Computed properties of Rb2NaRhCl6 (P-3m1)

The starting structure is a calculated one, made by putting other elements into a structure from the Materials Project or the Crystallography Open Database and relaxing it with the learned potential PET-OMat.

Method
We optimised the atoms and lattice with plane-wave HSE06 in VASP, keeping the symmetry. We then ran mBEEF (VASP) on the result. For comparison we relaxed it with r2SCAN (VASP) and the machine-learned potential PET-OMat-S.

Computing times, on virtual CPUs of a shared AMD EPYC server
Method | k-points | One run
HSE06 (VASP) | 2×2×2 | 9.3 min on 2 CPUs
r2SCAN (VASP) | 5×5×4 | 3.1 min on 2 CPUs
mBEEF (VASP) | 5×5×4 | 7 min on 1 CPU
PET-OMat-S | n/a | under 1 s on 1 CPU
One run is the wall time to compute the 10-atom cell from scratch, at fixed geometry with those k-points, plus any analysis of its bands, orbitals and charges, which differs between methods. Semilocal runs correct the energies, forces and stresses of HSE06 (VASP) for a coarse k-mesh, and a single run's time leaves them out.

mBEEF is a meta-GGA that was fitted to molecules, solids and adsorption together. mBEEF typically makes a semiconductor's gap 0.5 eV too narrow. The HSE06 k-mesh is coarse, which can put its gap about 0.1 eV off.

Structure
The crystal is trigonal (P-3m1). Its primitive cell in extended XYZ format, in Å:
10
Lattice="7.1231 0 0 -3.5616 6.1688 0 0 0 6.7165" pbc="T T T"
Na 0 0 0
Cl 1.654 0.955 4.73
Cl 1.907 5.214 1.987
Cl 5.469 0.955 4.73
Cl -1.907 5.214 1.987
Cl 3.562 4.258 4.73
Cl 0 1.91 1.987
Rb 3.562 2.056 2.17
Rb 0 4.113 4.547
Rh 0 0 3.358

Properties
Property | Method and value
Band gap (eV) | HSE06 gives 3.61, r2SCAN gives 2.09, mBEEF gives 2.51
Formation energy (eV/atom) | HSE06 gives −1.598, r2SCAN gives −1.697, PET-OMat-S gives −1.606
Volume per atom (Å³) | HSE06 gives 29.51, r2SCAN gives 27.98, PET-OMat-S gives 30.19
Bulk modulus (GPa) | PET-OMat-S gives 8
Harmonic-mean electron mass (m_e) | mBEEF gives 1.601
Harmonic-mean hole mass (m_e) | r2SCAN gives 3.55, mBEEF gives 4.15

In HSE06 the valence edge is mainly Rh d and Cl p; the conduction edge is mainly Rh d and Cl p.

Stability
At 0 K, PBEsol in the program GPAW finds no imaginary vibration at the zone centre.